Orthorhombic Nb2IrPdSi2 from first principles

The starting structure is that of NbPdSi (Pnma), with 1/2 of the Pd replaced by Ir in one ordered arrangement.

Method
Our DFT code relaxed the cell in r2SCAN, with our DFT code's soft PAW datasets, plane waves to 500 eV, Gaussian smearing of 0.1 eV. That geometry also served for the hybrid HSE06 (our DFT code). A copy was also relaxed with PBEsol (our DFT code) and the machine-learned potential MACE-MPA-0.

Computing times, on virtual CPUs of a shared AMD EPYC server
Method | k-points | One run
r2SCAN (our DFT code) | 9×5×5 | 1.9 min on 1 CPU
r2SCAN (VASP) | 9×5×5 | not given
PBEsol (our DFT code) | 9×5×5 | 90 s on 1 CPU
r2SCAN+D3(BJ)-ATM (our DFT code) | 9×5×5 | 58 s on 1 CPU
HSE06 (our DFT code) | 9×5×5 | 77 s on 8 CPUs
MACE-MPA-0 | n/a | under 1 s on 1 CPU
One run is the wall time to compute the 12-atom cell from scratch, at fixed geometry with those k-points, plus any analysis of its bands, orbitals and charges, which differs between methods.

HSE06 tends to make a metal's bands too wide and its moments too large, so a GGA is often nearer to measurement. The density of states is a broadened average over interpolated bands, and can be 20% or more from the value at the Fermi level itself.

Structure
data_Nb2IrPdSi2
_symmetry_space_group_name_H-M 'Pmc21'
_symmetry_Int_Tables_number 26
_cell_length_a 3.78
_cell_length_b 7.355
_cell_length_c 6.433
_cell_angle_alpha 90
_cell_angle_beta 90
_cell_angle_gamma 90
loop_
_atom_site_label
_atom_site_fract_x
_atom_site_fract_y
_atom_site_fract_z
Si1 0.5 0.6267 0.2341
Si2 0 0.1192 0.2688
Nb1 0 0.4197 0.0282
Nb2 0.5 0.0808 0.9732
Pd1 0.5 0.3136 0.3511
Ir1 0 0.1906 0.6446

Stability
At 0 K, PBEsol finds no imaginary vibration at the zone centre.

Properties
Property | r2SCAN | HSE06 | PBEsol | MACE-MPA-0
Formation energy (eV/atom) | −0.811 | n/a | −0.827 | −0.774
Volume per atom (Å³) | 14.90 | n/a | 14.70 | 14.88
Bulk modulus (GPa) | n/a | n/a | 238 | 226
Density of states within 0.4 eV of E_F (states/eV per atom) | 0.47 | 0.37 | 0.50 | n/a
Shear modulus (GPa) | n/a | n/a | 116 | 94
Debye temperature from elasticity (K) | n/a | n/a | 457 | 415
Highest phonon at Γ (cm⁻¹) | n/a | n/a | 425 | 342

It has no band gap in r2SCAN. It has none in HSE06 either.